Relaxed structures: GaAlPSb

One point defect at a time was put into GaAlPSb: Ga-on-P antisite; Ga vacancy; P-on-Sb antisite. The perfect cell has 32 atoms. Its lattice was held, and the atoms relaxed.

GaAlPSb (P2/m), relaxed in r2SCAN+D3(BJ):
{"group": "P2/m", "cell": {"a": 7.122, "b": 4.097, "c": 7.137, "beta": 108.84}, "sites": [["Al", "2m", 0.404, 0, 0.3141], ["Ga", "2n", 0.0483, 0.5, 0.6855], ["P", "2m", 0.049, 0, 0.1728], ["Sb", "2n", 0.4366, 0.5, 0.7982]]}

A neutral Ga-on-P antisite in GaAlPSb (P2/m), 32-atom cell, spin-polarized, relaxed in r2SCAN:
32
Lattice="4.8018 0 6.8119 -2.3554 8.2414 6.7799 -2.3554 -8.2414 6.7799" pbc="T T T"
Ga -0.154 0 1.114
Ga -1.292 -2.107 4.635
Ga -1.292 2.107 4.635
Al 2.66 0 4.733
Sb 1.227 -2.052 5.462
Sb 1.227 2.052 5.462
P -2.423 -4.108 7.933
P -2.4 0 7.912
P -2.423 4.108 7.933
Sb 1.21 -2.083 8.216
Sb 1.21 2.083 8.216
Al -0.224 -4.132 8.923
Ga 3.759 -2.095 8.934
Al -0.189 0 8.912
Ga 3.759 2.095 8.934
Al -0.224 4.132 8.923
Ga -3.617 -2.05 11.379
Ga -3.617 2.05 11.379
Al 0.273 -4.136 11.48
Al 0.282 0 11.469
Al 0.273 4.136 11.48
Sb -1.114 -2.061 12.224
Sb -1.114 2.061 12.224
P 2.496 -4.144 12.431
P 2.506 0 12.412
P 2.496 4.144 12.431
Sb -1.155 -2.048 14.977
Sb -1.155 2.048 14.977
Ga 1.402 -2.07 15.67
Ga 1.402 2.07 15.67
Al -2.534 0 15.783
P 0.199 0 19.081

A neutral Ga-on-P antisite in GaAlPSb (P2/m), 32-atom cell, spin-polarized, relaxed in PBEsol:
32
Lattice="4.8066 0 6.7852 -2.3306 8.212 6.7342 -2.3306 -8.212 6.7342" pbc="T T T"
Ga -0.182 0 1.061
Ga -1.266 -2.096 4.59
Ga -1.266 2.096 4.59
Al 2.694 0 4.704
Sb 1.236 -2.038 5.462
Sb 1.236 2.038 5.462
P -2.386 0 7.827
P -2.414 -4.107 7.852
P -2.414 4.107 7.852
Sb 1.22 -2.089 8.218
Sb 1.22 2.089 8.218
Al -0.249 -4.14 8.882
Ga 3.783 -2.081 8.881
Al -0.213 0 8.864
Ga 3.783 2.081 8.881
Al -0.249 4.14 8.882
Ga -3.551 -2.053 11.289
Ga -3.551 2.053 11.289
Al 0.319 -4.124 11.409
Al 0.319 0 11.396
Al 0.319 4.124 11.409
Sb -1.072 -2.058 12.191
Sb -1.072 2.058 12.191
P 2.542 -4.132 12.336
P 2.545 0 12.314
P 2.542 4.132 12.336
Sb -1.098 -2.018 14.948
Sb -1.098 2.018 14.948
Ga 1.475 -2.066 15.57
Ga 1.475 2.066 15.57
Al -2.587 0 15.695
P 0.284 0 18.935

A neutral Ga-on-P antisite in GaAlPSb (P2/m), 32-atom cell, spin-polarized, relaxed in r2SCAN+D3(BJ):
32
Lattice="4.7825 0 6.7796 -2.3395 8.1945 6.7431 -2.3395 -8.1945 6.7431" pbc="T T T"
Ga -0.166 0 1.096
Ga -1.276 -2.094 4.61
Ga -1.276 2.094 4.61
Al 2.656 0 4.706
Sb 1.228 -2.04 5.438
Sb 1.228 2.04 5.438
P -2.412 -4.083 7.887
P -2.388 0 7.865
P -2.412 4.083 7.887
Sb 1.208 -2.072 8.185
Sb 1.208 2.072 8.185
Al -0.227 -4.109 8.878
Ga 3.75 -2.083 8.891
Al -0.193 0 8.868
Ga 3.75 2.083 8.891
Al -0.227 4.109 8.878
Ga -3.584 -2.041 11.314
Ga -3.584 2.041 11.314
Al 0.285 -4.113 11.419
Al 0.292 0 11.407
Al 0.285 4.113 11.419
Sb -1.097 -2.05 12.164
Sb -1.097 2.05 12.164
P 2.508 0 12.343
P 2.5 -4.12 12.363
P 2.5 4.12 12.363
Sb -1.145 -2.031 14.91
Sb -1.145 2.031 14.91
Ga 1.403 -2.057 15.588
Ga 1.403 2.057 15.588
Al -2.54 0 15.702
P 0.219 0 18.974

A neutral Ga vacancy in GaAlPSb (P2/m), 32-atom cell, relaxed in r2SCAN:
31
Lattice="4.8018 0 6.8119 -2.3554 8.2414 6.7799 -2.3554 -8.2414 6.7799" pbc="T T T"
P -0.067 0.04 1.027
Al 2.575 0.096 4.396
Ga -1.397 -2.013 4.601
Ga -1.421 2.06 4.594
Sb 1.164 -1.992 5.316
Sb 1.113 2.06 5.336
P -2.422 -4.16 7.807
P -2.383 -0.068 7.979
P -2.383 4.188 7.979
Sb 1.141 -2.046 8.087
Sb 1.181 2.06 8.076
Al -0.089 -4.376 8.544
Ga 3.669 -1.982 8.897
Ga 3.697 2.06 8.857
Al -0.212 0.062 9.05
Al -0.212 4.059 9.05
Al 0.219 -4.216 11.176
Ga -3.752 -2.108 11.381
Ga -3.57 2.06 11.624
Al 0.034 0.186 11.663
Al 0.034 3.935 11.663
Sb -1.191 -2.129 12.096
P 2.369 -4.11 12.292
P 2.347 0.04 12.45
P 2.347 4.081 12.45
Sb -1.458 2.06 13.218
Sb -1.215 -2.075 14.867
Al -2.445 0.256 15.324
Ga 1.313 -2.139 15.677
Sb 1.097 2.06 15.681
P 0.014 -0.011 19.072

A neutral Ga vacancy in GaAlPSb (P2/m), 32-atom cell, relaxed in PBEsol:
31
Lattice="4.8066 0 6.7852 -2.3306 8.212 6.7342 -2.3306 -8.212 6.7342" pbc="T T T"
P -0.053 0.044 1.032
Al 2.612 0.097 4.371
Ga -1.381 -2.006 4.576
Ga -1.421 2.053 4.562
Sb 1.183 -1.979 5.279
Sb 1.119 2.053 5.285
P -2.383 -4.15 7.766
P -2.381 -0.064 7.926
P -2.381 4.17 7.926
Sb 1.204 2.053 8.025
Sb 1.145 -2.04 8.054
Al -0.046 -4.401 8.491
Ga 3.716 2.053 8.814
Ga 3.677 -1.968 8.855
Al -0.212 0.069 8.998
Al -0.212 4.037 8.998
Al 0.282 -4.203 11.105
Ga -3.711 -2.1 11.31
Ga -3.518 2.053 11.536
Al 0.07 0.197 11.596
Al 0.07 3.909 11.596
Sb -1.148 -2.127 12.013
P 2.414 -4.099 12.239
P 2.375 0.039 12.387
P 2.375 4.067 12.387
Sb -1.41 2.053 13.141
Sb -1.185 -2.066 14.788
Al -2.376 0.295 15.225
Ga 1.347 -2.138 15.589
Sb 1.073 2.053 15.582
P 0.084 -0.007 18.974

A neutral Ga vacancy in GaAlPSb (P2/m), 32-atom cell, relaxed in r2SCAN+D3(BJ):
31
Lattice="4.7825 0 6.7796 -2.3395 8.1945 6.7431 -2.3395 -8.1945 6.7431" pbc="T T T"
P -0.064 0.041 1.027
Al 2.572 0.095 4.369
Ga -1.388 -1.999 4.575
Ga -1.415 2.049 4.568
Sb 1.163 -1.98 5.285
Sb 1.108 2.049 5.302
P -2.403 -4.139 7.77
P -2.37 -0.069 7.938
P -2.37 4.166 7.938
Sb 1.138 -2.039 8.049
Sb 1.182 2.049 8.031
Al -0.077 -4.369 8.499
Ga 3.683 2.049 8.816
Ga 3.656 -1.966 8.855
Al -0.207 0.06 9.004
Al -0.207 4.037 9.004
Al 0.233 -4.193 11.112
Ga -3.728 -2.098 11.319
Al 0.041 0.192 11.602
Ga -3.544 2.049 11.56
Al 0.041 3.905 11.602
Sb -1.176 -2.117 12.028
P 2.368 -4.086 12.232
P 2.343 0.039 12.387
P 2.343 4.058 12.387
Sb -1.441 2.049 13.149
Sb -1.201 -2.058 14.792
Al -2.416 0.272 15.242
Ga 1.317 -2.131 15.598
Sb 1.087 2.049 15.604
P 0.028 -0.012 18.975

A neutral P-on-Sb antisite in GaAlPSb (P2/m), 32-atom cell, relaxed in r2SCAN:
32
Lattice="4.8018 0 6.8119 -2.3554 8.2414 6.7799 -2.3554 -8.2414 6.7799" pbc="T T T"
P 0.052 0.033 1.19
Al 2.66 0.036 4.647
Ga -1.282 -2.06 4.656
Ga -1.289 2.06 4.655
Sb 1.241 -2.021 5.405
Sb 1.227 2.06 5.434
P -2.458 0.012 7.939
P -2.458 4.109 7.939
P -2.304 -4.154 7.969
Sb 1.2 -2.054 8.153
Sb 1.209 2.06 8.171
Al -0.002 -4.287 8.853
Ga 3.731 -2.028 8.93
Al -0.232 0.014 8.933
Ga 3.742 2.06 8.935
Al -0.232 4.106 8.933
Al 0.305 -4.156 11.427
Ga -3.638 -2.06 11.436
Ga -3.651 2.06 11.449
Al 0.223 0.019 11.484
Al 0.223 4.102 11.484
Sb -1.114 -2.1 12.185
P 2.496 -4.126 12.45
P 2.458 0 12.421
Sb -1.147 2.06 12.371
P 2.458 4.121 12.421
Sb -1.155 -2.067 14.932
P -1.138 2.06 14.889
Al -2.357 0.166 15.633
Ga 1.375 -2.093 15.71
Ga 1.172 2.06 15.685
P 0.14 0.005 19.23

A neutral P-on-Sb antisite in GaAlPSb (P2/m), 32-atom cell, relaxed in PBEsol:
32
Lattice="4.8066 0 6.7852 -2.3306 8.212 6.7342 -2.3306 -8.212 6.7342" pbc="T T T"
P 0.043 0.032 1.193
Ga -1.268 -2.054 4.622
Al 2.699 0.036 4.624
Ga -1.274 2.053 4.622
Sb 1.256 -2.012 5.368
Sb 1.242 2.053 5.399
P -2.288 -4.138 7.927
P -2.456 0.014 7.893
P -2.456 4.092 7.893
Sb 1.212 -2.037 8.117
Sb 1.225 2.053 8.139
Al 0.002 -4.273 8.8
Ga 3.743 -2.017 8.894
Al -0.244 0.018 8.884
Ga 3.759 2.053 8.901
Al -0.244 4.088 8.884
Al 0.369 -4.142 11.358
Ga -3.599 -2.052 11.356
Al 0.287 0.019 11.412
Ga -3.612 2.053 11.36
Al 0.287 4.087 11.412
Sb -1.074 -2.094 12.102
Sb -1.109 2.053 12.277
P 2.543 -4.111 12.386
P 2.505 0 12.354
P 2.505 4.106 12.354
P -1.1 2.053 14.795
Sb -1.118 -2.069 14.851
Al -2.329 0.167 15.534
Ga 1.412 -2.089 15.628
Ga 1.197 2.053 15.597
P 0.213 0.005 19.12

A neutral P-on-Sb antisite in GaAlPSb (P2/m), 32-atom cell, relaxed in r2SCAN+D3(BJ):
32
Lattice="4.7825 0 6.7796 -2.3395 8.1945 6.7431 -2.3395 -8.1945 6.7431" pbc="T T T"
P 0.051 0.032 1.188
Ga -1.274 -2.05 4.63
Al 2.658 0.036 4.623
Ga -1.28 2.049 4.63
Sb 1.239 -2.008 5.374
Sb 1.226 2.049 5.403
P -2.288 -4.129 7.931
P -2.447 0.013 7.897
P -2.447 4.084 7.897
Sb 1.198 -2.039 8.113
Sb 1.208 2.049 8.132
Al 0.002 -4.262 8.809
Ga 3.717 -2.016 8.887
Al -0.234 0.015 8.888
Ga 3.73 2.049 8.894
Al -0.234 4.082 8.888
Al 0.319 -4.133 11.367
Ga -3.613 -2.047 11.373
Al 0.235 0.018 11.421
Ga -3.625 2.049 11.384
Al 0.235 4.079 11.421
Sb -1.101 -2.089 12.117
Sb -1.134 2.049 12.3
P 2.496 -4.102 12.389
P 2.457 0 12.357
P 2.457 4.097 12.357
P -1.123 2.049 14.809
Sb -1.141 -2.058 14.856
Ga 1.378 -2.082 15.63
Al -2.337 0.165 15.552
Ga 1.172 2.049 15.604
P 0.157 0.005 19.132
